Magnetic moments of VMoGe4 (P6222)

The starting structure is that of MoSn2 (P6222), with the Mo on one of its sites replaced by V, and Sn replaced by Ge.

VASP relaxed the atoms and the lattice in PBE, with PBE PAW potentials (V_pv, Ge_d, Mo_pv), a 520 eV cutoff, Gaussian smearing of 0.1 eV and 6×6×2 k-points along the computed cell's own vectors. The spins are collinear and spin–orbit coupling is left out, so no moment has an orbital part. An atom's moment is the part within a sphere round it, so the atoms' moments needn't add up to the cell's.

Computing times, on virtual CPUs of a shared Intel Xeon server
Method | k-points | Work | Runs | Total CPU time
PBE (VASP) | 6×6×2 | 1 cell of 18 atoms, relaxed | 3 | 2.6 h
A total includes any relaxation, mostly from another method's geometry, and further runs for band edges, spin states, other properties or references, whose cells and meshes can differ.

The PBE formation energy is against the pure elements, each relaxed by the same method, and has no fitted corrections. In a test on known compounds, such values lay typically 0.05 eV per atom from measured enthalpies, and over 0.18 in one case of ten. It doesn't show whether the crystal is stable against other compounds.

The crystal is hexagonal (P6222). Its 18-atom cell in JSON:
{"lattice_angstrom": [[5.1493, 0.0, 0.0], [-2.5747, 4.4594, 0.0], [0.0, 0.0, 13.0003]], "species": ["V", "V", "V", "Ge", "Ge", "Ge", "Ge", "Ge", "Ge", "Ge", "Ge", "Ge", "Ge", "Ge", "Ge", "Mo", "Mo", "Mo"], "fractional": [[0.0, 0.0, 0.0], [0.0, 0.0, 0.3333], [0.0, 0.0, 0.6667], [0.5, 0.0, 0.3994], [0.5, 0.5, 0.7327], [0.0, 0.5, 0.066], [0.5, 0.0, 0.6006], [0.5, 0.5, 0.934], [0.0, 0.5, 0.2673], [0.1656, 0.3311, 0.5], [0.8344, 0.1656, 0.8333], [0.3311, 0.1656, 0.1667], [0.6689, 0.8344, 0.1667], [0.1656, 0.8344, 0.8333], [0.8344, 0.6689, 0.5], [0.5, 0.0, 0.0], [0.5, 0.5, 0.3333], [0.0, 0.5, 0.6667]]}

Spin moments in μB, in the same order of atoms:
PBE: 0.32 0.32 0.32 0.00 0.00 0.00 0.00 0.00 0.00 0.01 0.01 0.01 0.01 0.01 0.01 −0.02 −0.02 −0.02

Property | Method and value
Net spin moment of the 18-atom cell | PBE gives 1.11 μB
Formation energy | PBE gives −0.073 eV/atom
Volume | PBE gives 16.58 Å³ per atom

In PBE the state given has parallel spins, and no gap or one of under 0.1 eV. Its spins started with sizes of 2.5 μB on V. The crystal was first relaxed from a start with parallel spins, and one other pattern of signs was then tried at that geometry. That ended with much the same moments as the first. An order that wasn't tried may lie lower. The relaxation kept the symmetry of the atoms and their starting spins. Any distortions of under 0.02 Å were then averaged out.